Relaxed structures from a DFT study of Cu on Li's site in LiTaO3 (R3c)

They can include metastable forms and reference structures, such as a clean host or a free molecule. Learned potentials proposed many of the starting structures, and made any amorphous part.

A periodic cell (CuLi37O114Ta38, charge +4), relaxed in r2SCAN:
190
Lattice="7.706 10.3812 4.6005 12.8434 -1.483 -4.6005 -5.1374 11.8642 -4.6005" pbc="T T T"
O 8.403 8.911 -7.445
O 6.087 10.512 -7.445
O 8.631 11.716 -7.445
Li 10.304 8.874 -6.854
Li 7.712 13.38 -6.851
Li 5.104 8.885 -6.849
Ta 7.707 10.379 -6.251
Ta 10.293 5.916 -6.154
Ta 2.548 10.374 -6.154
Ta 10.28 14.85 -6.154
O 12.152 2.983 -5.185
O 9.266 4.605 -5.216
O 6.788 5.716 -5.219
O 11.93 5.713 -5.207
O 4.512 7.47 -5.237
O 9.646 7.451 -5.209
O 1.555 9.057 -5.206
O 11.828 9.069 -5.235
O -0.922 10.23 -5.183
O 4.199 10.168 -5.205
O 1.924 11.918 -5.217
O 12.204 11.916 -5.22
O 4.128 13.506 -5.22
O 9.273 13.524 -5.208
O 6.781 14.603 -5.235
O 11.929 14.617 -5.216
O 9.638 16.37 -5.206
O 11.892 17.928 -5.183
O 6.727 9.101 -5.147
O 9.305 10.172 -5.146
O 7.088 11.867 -5.146
Li 7.715 7.428 -4.652
Li 5.146 11.847 -4.654
Li 10.259 11.863 -4.657
Li 10.24 2.946 -4.559
Li 2.572 7.407 -4.574
Li 12.848 7.418 -4.574
Li 0.002 11.903 -4.558
Li 7.702 16.311 -4.573
Li 12.878 16.288 -4.559
Ta 10.255 -0.075 -3.86
Ta 7.685 4.404 -3.897
Ta 12.858 4.456 -3.851
Ta 0.002 8.879 -3.852
Ta 5.125 8.891 -3.879
Ta 10.288 8.888 -3.88
Ta 12.894 13.348 -3.898
Ta -2.621 13.4 -3.86
Ta 2.543 13.387 -3.898
Ta 7.709 13.359 -3.88
Ta 10.261 17.803 -3.851
Ta 15.487 17.812 -3.861
Li 7.708 10.378 -3.344
O 8.636 -0.203 -2.915
O 5.781 1.521 -2.906
O 10.933 1.493 -2.941
O 3.581 3.109 -2.937
O 8.715 3.103 -2.936
O 13.859 3.126 -2.917
O 6.053 4.222 -2.915
O 11.201 4.227 -2.916
O 8.36 5.95 -2.904
O 3.186 5.952 -2.922
O 13.506 5.973 -2.912
O 0.991 7.561 -2.912
O 6.131 7.567 -2.909
O 11.31 7.574 -2.917
O -1.65 8.679 -2.917
O 3.476 8.663 -2.916
O 8.633 8.677 -2.915
O 13.802 8.678 -2.922
O 0.632 10.428 -2.915
O 5.77 10.431 -2.914
O 10.932 10.421 -2.909
O 16.068 10.441 -2.938
O -1.602 12.032 -2.94
O 3.542 12.029 -2.904
O 8.72 12.032 -2.914
O 13.867 12.026 -2.916
O 0.902 13.144 -2.936
O 16.343 13.141 -2.905
O 6.058 13.152 -2.909
O 11.217 13.163 -2.903
O -1.922 14.867 -2.917
O 3.202 14.891 -2.915
O 8.335 14.902 -2.916
O 13.503 14.891 -2.936
O 0.999 16.478 -2.906
O 6.134 16.507 -2.922
O 11.287 16.484 -2.915
O 16.41 16.475 -2.917
O 3.475 17.588 -2.936
O 8.624 17.605 -2.912
O 13.794 17.614 -2.939
O 10.913 19.335 -2.917
Li 7.696 1.477 -2.267
Li 5.122 5.92 -2.259
Li 10.319 5.917 -2.319
Li 15.378 5.912 -2.283
Li 0.002 5.968 -2.284
Li 2.536 10.348 -2.318
Li 12.861 10.369 -2.259
Li 0.002 14.84 -2.267
Li 5.138 14.848 -2.258
Li 15.422 14.822 -2.266
Li 10.266 14.873 -2.319
Li 7.739 19.257 -2.286
Ta 7.721 7.329 -1.657
Ta 5.059 11.894 -1.659
Ta 10.343 11.916 -1.659
Ta 10.283 2.925 -1.614
Ta 5.104 2.954 -1.578
Ta 0.015 3.08 -1.606
Ta 2.558 7.392 -1.577
Ta 12.868 7.413 -1.577
Ta 17.876 7.367 -1.606
Ta 15.439 11.837 -1.578
Ta -0.037 11.875 -1.614
Ta 2.578 16.347 -1.578
Ta 7.696 16.331 -1.577
Ta 12.874 16.339 -1.614
Ta 5.232 20.691 -1.606
O 1.73 0.028 -0.687
O 4.061 1.613 -0.655
O 19.661 10.379 -0.687
O 17.122 11.605 -0.656
O 1.939 17.92 -0.655
O 1.732 20.732 -0.687
O 1.626 2.779 -0.602
O 6.763 2.753 -0.613
O 4.489 4.475 -0.602
O 9.629 4.489 -0.638
O 1.53 6.062 -0.641
O 6.699 6.086 -0.62
O 11.838 6.113 -0.61
O 4.199 7.164 -0.626
O 9.331 7.239 -0.609
O 14.536 7.189 -0.642
O 1.947 8.936 -0.612
O 6.972 8.896 -0.584
O 12.247 8.95 -0.626
O 17.33 8.913 -0.601
O 4.175 10.544 -0.611
O 9.36 10.487 -0.583
O 14.43 10.544 -0.602
O 1.643 11.662 -0.637
O 11.93 11.653 -0.621
O 6.788 11.758 -0.581
O 4.493 13.4 -0.621
O 9.616 13.356 -0.61
O 14.785 13.376 -0.613
O 1.573 15.011 -0.613
O 6.677 15.026 -0.625
O 11.85 14.99 -0.636
O 4.203 16.119 -0.602
O 9.338 16.09 -0.612
O 7.057 17.889 -0.642
O 4.167 19.447 -0.601
Li 5.027 8.819 -0.112
Li 10.4 8.84 -0.11
Li 7.694 13.482 -0.105
Li 7.678 4.44 0.026
Li 12.867 13.324 0.025
Li 2.578 13.375 0.026
Li 2.57 4.47 0.054
Li 15.393 8.884 0.055
Li 5.159 17.782 0.054
Ta 7.707 10.379 0.284
Ta 5.14 5.918 0.727
Ta 10.239 5.875 0.66
Ta 2.543 10.44 0.659
Ta 12.854 10.387 0.727
Ta 5.126 14.834 0.727
Ta 10.342 14.821 0.659
O 3.49 5.727 1.687
O 5.777 7.48 1.679
O 10.835 7.503 1.656
O 3.653 9.111 1.656
O 13.845 9.055 1.687
O 11.184 10.158 1.68
O 6.161 13.502 1.68
O 8.634 14.525 1.655
O 5.786 16.358 1.687
O 8.527 9.162 1.86
O 6.244 10.28 1.862
O 8.352 11.698 1.861
Li 7.661 7.361 2.328
Li 10.344 11.848 2.33
Li 5.116 11.929 2.329
Cu 7.708 10.38 3.062

A periodic cell (CuLi37O114Ta38, charge +1, atomic moments summing to 1 μB), relaxed in r2SCAN:
190
Lattice="7.706 10.3812 4.6005 12.8434 -1.483 -4.6005 -5.1374 11.8642 -4.6005" pbc="T T T"
Cu 7.72 10.373 -9.068
O 8.567 11.589 -7.655
O 8.328 8.955 -7.565
O 6.074 10.546 -7.468
Li 5.117 8.883 -6.868
Li 10.268 8.897 -6.882
Li 7.7 13.337 -6.901
Ta 10.287 5.928 -6.176
Ta 2.558 10.369 -6.172
Ta 10.267 14.832 -6.176
Ta 7.681 10.365 -6.145
O 12.199 3.002 -5.225
O 9.273 4.608 -5.225
O 6.786 5.721 -5.23
O 11.925 5.722 -5.223
O 4.494 7.461 -5.228
O 9.626 7.465 -5.239
O 1.566 9.047 -5.219
O 6.711 9.035 -5.215
O 11.837 9.057 -5.229
O -0.912 10.16 -5.233
O 4.211 10.167 -5.223
O 9.349 10.181 -5.244
O 1.923 11.909 -5.221
O 7.063 11.911 -5.235
O 12.202 11.911 -5.228
O 4.131 13.505 -5.225
O 9.266 13.492 -5.241
O 6.785 14.62 -5.228
O 11.917 14.616 -5.228
O 9.632 16.36 -5.224
O 11.857 17.962 -5.22
Li 10.275 2.963 -4.572
Li 2.567 7.404 -4.566
Li 7.708 7.398 -4.56
Li 12.845 7.412 -4.57
Li 0.009 11.846 -4.574
Li 5.132 11.86 -4.569
Li 10.277 11.862 -4.569
Li 7.707 16.31 -4.57
Li 12.833 16.304 -4.573
Ta 10.225 0.006 -3.869
Ta 7.712 4.445 -3.888
Ta 12.843 4.44 -3.877
Ta -0.004 8.89 -3.878
Ta 5.121 8.889 -3.872
Ta 10.276 8.891 -3.883
Ta 2.564 13.339 -3.884
Ta 12.839 13.345 -3.882
Ta -2.51 13.356 -3.922
Ta 7.708 13.353 -3.879
Ta 15.406 17.736 -3.9
Ta 10.273 17.797 -3.877
O 8.598 -0.193 -2.922
O 5.778 1.53 -2.929
O 10.915 1.529 -2.933
O 3.569 3.121 -2.924
O 8.706 3.122 -2.926
O 13.847 3.115 -2.927
O 6.055 4.243 -2.927
O 11.193 4.237 -2.928
O 3.21 5.977 -2.925
O 8.347 5.977 -2.93
O 13.488 5.973 -2.928
O 0.998 7.57 -2.919
O 6.134 7.572 -2.921
O 11.276 7.571 -2.93
O -1.658 8.687 -2.93
O 3.481 8.687 -2.922
O 8.625 8.688 -2.933
O 13.764 8.686 -2.93
O 0.638 10.427 -2.927
O 5.778 10.426 -2.932
O 10.915 10.427 -2.935
O 16.057 10.427 -2.929
O -1.576 12.021 -2.925
O 3.568 12.025 -2.924
O 8.709 12.023 -2.93
O 13.848 12.021 -2.926
O 0.914 13.139 -2.929
O 6.059 13.135 -2.931
O 11.195 13.14 -2.927
O 16.332 13.137 -2.927
O -1.936 14.862 -2.923
O 3.208 14.88 -2.924
O 8.356 14.878 -2.929
O 13.489 14.879 -2.931
O 1.001 16.473 -2.925
O 6.142 16.466 -2.928
O 11.279 16.473 -2.927
O 16.405 16.466 -2.924
O 3.492 17.587 -2.931
O 8.629 17.586 -2.924
O 13.762 17.589 -2.938
O 10.914 19.332 -2.927
Li 7.692 1.488 -2.26
Li -0.003 5.925 -2.27
Li 5.133 5.933 -2.267
Li 10.272 5.927 -2.275
Li 15.41 5.925 -2.272
Li 2.565 10.377 -2.271
Li 7.704 10.378 -2.272
Li 12.84 10.375 -2.274
Li 0 14.829 -2.263
Li 5.137 14.823 -2.271
Li 10.276 14.827 -2.269
Li 15.408 14.816 -2.262
Li 7.714 19.268 -2.271
Ta 0.008 2.97 -1.597
Ta 5.15 2.981 -1.6
Ta 10.275 2.958 -1.584
Ta 2.563 7.405 -1.577
Ta 7.706 7.411 -1.584
Ta 12.846 7.409 -1.585
Ta 17.953 7.425 -1.603
Ta -0.002 11.86 -1.583
Ta 5.139 11.86 -1.583
Ta 10.274 11.86 -1.585
Ta 15.408 11.86 -1.589
Ta 2.573 16.302 -1.598
Ta 7.704 16.308 -1.58
Ta 12.843 16.308 -1.583
Ta 5.16 20.726 -1.613
O 1.967 0.039 -0.665
O 1.911 17.872 -0.651
O 4.143 1.635 -0.628
O 1.652 2.754 -0.636
O 6.783 2.757 -0.628
O 4.493 4.493 -0.623
O 9.628 4.492 -0.63
O 1.56 6.083 -0.624
O 6.7 6.092 -0.622
O 11.842 6.083 -0.633
O 4.212 7.206 -0.618
O 9.354 7.202 -0.63
O 14.496 7.2 -0.631
O 1.925 8.943 -0.624
O 7.062 8.943 -0.63
O 12.205 8.941 -0.633
O 17.33 8.95 -0.624
O 4.132 10.539 -0.627
O 9.27 10.539 -0.63
O 14.414 10.535 -0.628
O 19.564 10.502 -0.623
O 1.648 11.658 -0.626
O 6.785 11.653 -0.63
O 11.924 11.65 -0.632
O 17.069 11.651 -0.631
O 4.495 13.396 -0.63
O 9.633 13.392 -0.626
O 14.771 13.39 -0.626
O 1.566 15 -0.624
O 6.702 14.986 -0.623
O 11.842 14.987 -0.624
O 4.21 16.11 -0.622
O 9.353 16.101 -0.625
O 7.063 17.839 -0.625
O 4.13 19.438 -0.63
O 1.679 20.66 -0.621
Li 2.566 4.449 0.03
Li 7.703 4.447 0.025
Li 5.139 8.897 0.021
Li 10.277 8.893 0.013
Li 15.4 8.888 0.032
Li 7.707 13.339 0.024
Li 12.843 13.338 0.023
Li 2.57 13.35 0.026
Li 5.145 17.79 0.028
Ta 5.136 5.932 0.72
Ta 10.275 5.915 0.704
Ta 2.561 10.388 0.708
Ta 7.707 10.373 0.713
Ta 12.848 10.376 0.712
Ta 5.135 14.825 0.717
Ta 10.277 14.826 0.714
O 3.488 5.716 1.677
O 10.933 7.45 1.661
O 5.784 7.464 1.689
O 8.714 9.049 1.663
O 3.572 9.061 1.681
O 13.844 9.053 1.678
O 6.053 10.174 1.665
O 11.198 10.162 1.659
O 8.348 11.907 1.67
O 6.138 13.503 1.682
O 8.625 14.617 1.676
O 5.777 16.36 1.675
Li 7.72 7.417 2.291
Li 10.272 11.847 2.296
Li 5.139 11.856 2.325

A periodic cell (CuLi37O114Ta38, charge +3, atomic moments summing to 0.9 μB), relaxed in r2SCAN:
190
Lattice="7.706 10.3812 4.6005 12.8434 -1.483 -4.6005 -5.1374 11.8642 -4.6005" pbc="T T T"
O 8.396 8.903 -7.446
O 6.094 10.514 -7.448
O 8.64 11.711 -7.444
Li 5.106 8.883 -6.856
Li 10.301 8.871 -6.858
Li 7.711 13.375 -6.865
Ta 7.712 10.374 -6.255
Ta 10.281 5.913 -6.164
Ta 2.551 10.37 -6.161
Ta 10.279 14.845 -6.158
O 12.169 2.979 -5.196
O 9.268 4.601 -5.21
O 6.788 5.712 -5.212
O 11.93 5.706 -5.215
O 9.647 7.446 -5.204
O 4.51 7.461 -5.224
O 1.556 9.053 -5.211
O 11.831 9.062 -5.23
O -0.921 10.221 -5.188
O 4.203 10.162 -5.211
O 1.928 11.914 -5.223
O 12.206 11.909 -5.218
O 4.132 13.502 -5.22
O 9.275 13.519 -5.208
O 6.785 14.602 -5.231
O 11.93 14.612 -5.218
O 9.632 16.362 -5.205
O 11.869 17.914 -5.193
O 6.732 9.097 -5.146
O 9.308 10.169 -5.148
O 7.09 11.861 -5.146
Li 5.155 11.836 -4.657
Li 10.252 11.859 -4.652
Li 10.254 2.945 -4.565
Li 2.571 7.408 -4.571
Li 7.721 7.431 -4.633
Li 12.853 7.409 -4.574
Li 0.005 11.892 -4.556
Li 7.699 16.311 -4.569
Li 12.867 16.28 -4.555
Ta 10.269 -0.064 -3.868
Ta 7.691 4.416 -3.886
Ta 12.855 4.452 -3.861
Ta 0.005 8.875 -3.853
Ta 5.124 8.888 -3.88
Ta 10.293 8.884 -3.879
Ta 12.889 13.34 -3.895
Ta -2.608 13.384 -3.865
Ta 2.549 13.377 -3.897
Ta 7.708 13.36 -3.88
Ta 15.454 17.812 -3.866
Ta 10.257 17.792 -3.85
Li 7.708 10.38 -3.343
O 8.644 -0.212 -2.921
O 5.781 1.522 -2.91
O 10.937 1.498 -2.94
O 3.577 3.114 -2.931
O 8.716 3.106 -2.927
O 13.86 3.126 -2.917
O 6.055 4.223 -2.913
O 11.203 4.227 -2.916
O 3.203 5.96 -2.924
O 8.353 5.956 -2.894
O 13.506 5.972 -2.917
O 0.999 7.558 -2.915
O 6.131 7.574 -2.895
O 11.306 7.569 -2.912
O -1.646 8.678 -2.914
O 3.478 8.671 -2.913
O 8.633 8.675 -2.916
O 13.803 8.676 -2.918
O 0.635 10.424 -2.916
O 5.77 10.434 -2.924
O 10.935 10.415 -2.905
O 16.07 10.438 -2.933
O -1.594 12.026 -2.94
O 3.543 12.022 -2.903
O 8.724 12.029 -2.918
O 13.864 12.02 -2.912
O 0.909 13.137 -2.933
O 16.34 13.139 -2.908
O 6.059 13.152 -2.909
O 11.217 13.154 -2.903
O -1.925 14.868 -2.92
O 3.21 14.881 -2.921
O 8.339 14.897 -2.914
O 13.497 14.88 -2.928
O 1.004 16.468 -2.909
O 6.133 16.499 -2.918
O 11.282 16.476 -2.908
O 16.418 16.471 -2.917
O 3.477 17.588 -2.929
O 8.616 17.601 -2.914
O 13.782 17.599 -2.923
O 10.914 19.326 -2.917
Li 7.702 1.471 -2.271
Li 5.131 5.918 -2.253
Li 10.306 5.92 -2.296
Li 15.403 5.923 -2.281
Li -0.003 5.957 -2.274
Li 2.541 10.35 -2.291
Li 12.865 10.365 -2.258
Li 0.001 14.83 -2.267
Li 5.138 14.843 -2.255
Li 15.422 14.823 -2.267
Li 10.266 14.858 -2.3
Li 7.721 19.265 -2.281
Ta 5.066 11.887 -1.653
Ta 10.336 11.909 -1.65
Ta 10.282 2.93 -1.608
Ta 5.11 2.951 -1.575
Ta 0.036 3.06 -1.62
Ta 2.565 7.393 -1.576
Ta 7.716 7.356 -1.633
Ta 12.87 7.404 -1.577
Ta 17.913 7.354 -1.573
Ta 15.438 11.843 -1.572
Ta -0.019 11.867 -1.602
Ta 2.579 16.33 -1.572
Ta 7.699 16.325 -1.573
Ta 12.869 16.326 -1.601
Ta 5.215 20.7 -1.594
O 1.751 0.043 -0.68
O 19.669 10.398 -0.679
O 17.119 11.609 -0.652
O 4.079 1.613 -0.649
O 1.644 2.779 -0.611
O 6.77 2.75 -0.615
O 4.492 4.478 -0.604
O 9.634 4.489 -0.633
O 1.543 6.065 -0.637
O 6.703 6.087 -0.617
O 11.841 6.109 -0.604
O 4.207 7.169 -0.625
O 9.341 7.233 -0.612
O 14.531 7.188 -0.638
O 1.951 8.932 -0.608
O 6.998 8.902 -0.555
O 12.243 8.944 -0.627
O 17.339 8.911 -0.599
O 4.176 10.538 -0.613
O 9.363 10.484 -0.59
O 14.429 10.541 -0.603
O 1.649 11.649 -0.633
O 6.782 11.75 -0.594
O 11.931 11.651 -0.619
O 4.493 13.396 -0.621
O 9.62 13.364 -0.616
O 14.786 13.377 -0.61
O 1.575 14.991 -0.614
O 6.689 15.012 -0.621
O 11.847 14.983 -0.631
O 4.215 16.107 -0.612
O 9.344 16.096 -0.614
O 1.938 17.873 -0.631
O 7.055 17.878 -0.637
O 4.159 19.443 -0.602
O 1.684 20.608 -0.645
Li 5.05 8.823 -0.079
Li 10.391 8.839 -0.104
Li 7.706 13.458 -0.06
Li 7.688 4.438 0.029
Li 15.405 8.883 0.049
Li 12.866 13.328 0.032
Li 2.577 13.353 0.033
Li 2.574 4.463 0.055
Li 5.146 17.784 0.057
Ta 7.724 10.414 0.333
Ta 5.143 5.916 0.728
Ta 10.241 5.882 0.678
Ta 2.562 10.418 0.685
Ta 12.852 10.382 0.724
Ta 5.131 14.828 0.728
Ta 10.333 14.826 0.674
O 3.495 5.723 1.689
O 5.776 7.474 1.678
O 10.841 7.5 1.663
O 3.659 9.103 1.661
O 13.848 9.053 1.685
O 11.188 10.154 1.68
O 6.158 13.504 1.682
O 8.633 14.579 1.658
O 5.786 16.354 1.685
O 8.377 11.805 1.752
O 8.546 9.185 1.873
O 6.26 10.274 1.882
Li 7.662 7.378 2.338
Li 5.132 11.913 2.326
Li 10.325 11.853 2.296
Cu 7.721 10.391 3.096

A periodic cell (CuLi15O48Ta16, charge +2, atomic moments summing to 1.9 μB), relaxed in r2SCAN:
80
Lattice="5.1374 -8.8982 0 -5.1374 -8.8982 0 -5.1374 -2.9661 -9.201" pbc="T T T"
Li -5.147 -11.796 -9.183
Li -7.644 -7.426 -9.174
Li -2.621 -7.446 -9.169
Ta -5.139 -14.824 -8.461
Ta -7.761 -10.371 -8.457
Ta -2.549 -10.42 -8.457
Ta -5.111 -5.884 -8.458
O -4.149 -16.145 -7.48
O -6.779 -15.021 -7.483
O -1.637 -15.023 -7.527
O -4.489 -13.304 -7.484
O -6.716 -11.688 -7.523
O -4.221 -10.595 -7.511
O -1.926 -8.858 -7.528
O -7.069 -8.832 -7.517
O -4.123 -7.245 -7.514
O -4.201 -19.438 -7.432
O -1.608 -11.705 -7.433
O -4.463 -4.424 -7.439
Li -5.134 -8.886 -7.216
Li -0.029 -8.907 -6.85
Li -2.542 -13.355 -6.844
Li -2.568 -4.409 -6.846
Ta -2.598 -16.302 -6.209
Ta -5.133 -11.889 -6.21
Ta -0.002 -11.862 -6.201
Ta -2.545 -7.39 -6.209
O -3.528 -17.605 -5.177
O -3.208 -14.759 -5.223
O -6.156 -13.193 -5.222
O -1.03 -13.146 -5.184
O -3.537 -12.039 -5.176
O -5.849 -10.346 -5.191
O -0.598 -10.318 -5.186
O -3.532 -8.778 -5.196
O -6.04 -7.557 -5.193
O -0.913 -7.623 -5.215
O -3.215 -5.928 -5.181
O -3.51 -3.207 -5.179
Li -0.006 -14.71 -4.635
Li -2.467 -10.427 -4.637
Li 2.473 -10.432 -4.642
Li 0.001 -5.928 -4.528
Ta -5.14 -8.901 -4.135
Ta -2.598 -13.368 -3.886
Ta -0.011 -8.86 -3.887
Ta -2.534 -4.451 -3.89
O -1.57 -14.644 -2.891
O -4.226 -13.55 -2.905
O 0.917 -13.603 -2.921
O -1.965 -11.778 -2.925
O 1.05 -10.192 -2.918
O -1.628 -9.104 -2.888
O 0.646 -7.347 -2.911
O -1.56 -5.771 -2.902
O -1.939 -2.924 -2.89
O -1.529 -17.952 -2.775
O -4.229 -10.138 -2.782
O -4.517 -7.493 -2.773
Li 0.001 -11.851 -2.459
Li -2.526 -7.413 -2.261
Li 2.545 -7.368 -2.26
Li -0.024 -3.002 -2.256
Ta 0.01 -14.732 -1.583
Ta -2.502 -10.433 -1.585
Ta 2.488 -10.412 -1.58
Ta -0.003 -5.931 -1.558
Cu -5.139 -8.887 -1.405
O -0.959 -16.224 -0.639
O -0.687 -13.284 -0.583
O -3.54 -11.682 -0.58
O 1.574 -11.735 -0.584
O -0.902 -10.555 -0.579
O 1.917 -8.876 -0.584
O -3.299 -8.838 -0.647
O -1.042 -7.234 -0.607
O 1.651 -6.171 -0.603
O -3.526 -6.105 -0.573
O -0.612 -4.364 -0.615
O -0.883 -1.602 -0.634

A periodic cell (CuLi15O48Ta16, charge +4), relaxed in r2SCAN:
80
Lattice="5.1374 -8.8982 0 -5.1374 -8.8982 0 -5.1374 -2.9661 -9.201" pbc="T T T"
Li -2.659 -16.3 -9.158
Li -7.651 -16.247 -9.153
Li -5.097 -11.948 -9.16
Cu 0.005 -11.869 -8.856
Ta -5.139 -14.828 -8.455
Ta -7.561 -10.37 -8.527
Ta -2.65 -10.268 -8.519
Ta -5.197 -6.066 -8.531
O -4.284 -19.583 -7.627
O -1.452 -11.72 -7.618
O -4.531 -4.299 -7.621
O -4.123 -16.149 -7.51
O -1.655 -15.055 -7.502
O -6.786 -15.043 -7.506
O -4.497 -13.286 -7.514
O -6.682 -11.702 -7.499
O -4.159 -10.595 -7.477
O -7.097 -8.893 -7.484
O -1.929 -8.829 -7.51
O -4.15 -7.205 -7.487
Li -5.162 -17.75 -6.923
Li -2.593 -13.393 -6.919
Li -7.651 -13.344 -6.921
Li -5.134 -8.897 -6.726
Ta -2.599 -16.325 -6.145
Ta -5.113 -11.89 -6.138
Ta -2.564 -7.383 -6.144
Ta -0.001 -11.87 -6.005
O -3.627 -17.659 -5.219
O -3.216 -14.794 -5.175
O -6.131 -13.182 -5.171
O -0.958 -13.242 -5.176
O -3.448 -12.105 -5.207
O -5.744 -10.336 -5.221
O -0.707 -10.347 -5.182
O -3.587 -8.703 -5.221
O -6.084 -7.647 -5.215
O -0.937 -7.614 -5.167
O -3.207 -5.826 -5.218
O -3.469 -3.109 -5.176
Li -5.139 -14.83 -4.659
Li -2.654 -10.369 -4.574
Li -7.65 -10.314 -4.579
Li -5.105 -6.011 -4.574
Ta -2.566 -13.398 -3.857
Ta -5.14 -8.897 -3.869
Ta -0.04 -8.878 -3.86
Ta -2.536 -4.425 -3.856
O -1.659 -18.016 -2.937
O -4.215 -13.552 -2.884
O 0.945 -13.543 -2.876
O -1.923 -11.839 -2.886
O -4.111 -10.223 -2.939
O 0.984 -10.203 -2.876
O -1.659 -9.088 -2.852
O 0.644 -7.363 -2.892
O -4.5 -7.345 -2.941
O -1.563 -5.768 -2.885
O -1.903 -2.911 -2.855
O -1.574 -14.69 -2.846
Li -2.552 -16.356 -2.358
Li -5.108 -11.829 -2.377
Li -2.614 -7.406 -2.365
Li 0.001 -11.863 -2.213
Ta 0.002 -5.937 -1.657
Ta 0.068 -14.802 -1.604
Ta -2.575 -10.465 -1.613
Ta 2.507 -10.336 -1.608
O -0.609 -13.327 -0.595
O -3.62 -11.717 -0.625
O 1.577 -11.659 -0.592
O -0.965 -10.6 -0.592
O 1.944 -8.798 -0.626
O -0.979 -7.3 -0.621
O -3.455 -6.176 -0.622
O 1.667 -6.101 -0.613
O -0.693 -4.404 -0.62
O -0.864 -16.295 -0.537
O -3.402 -8.896 -0.546
O -0.865 -1.498 -0.536
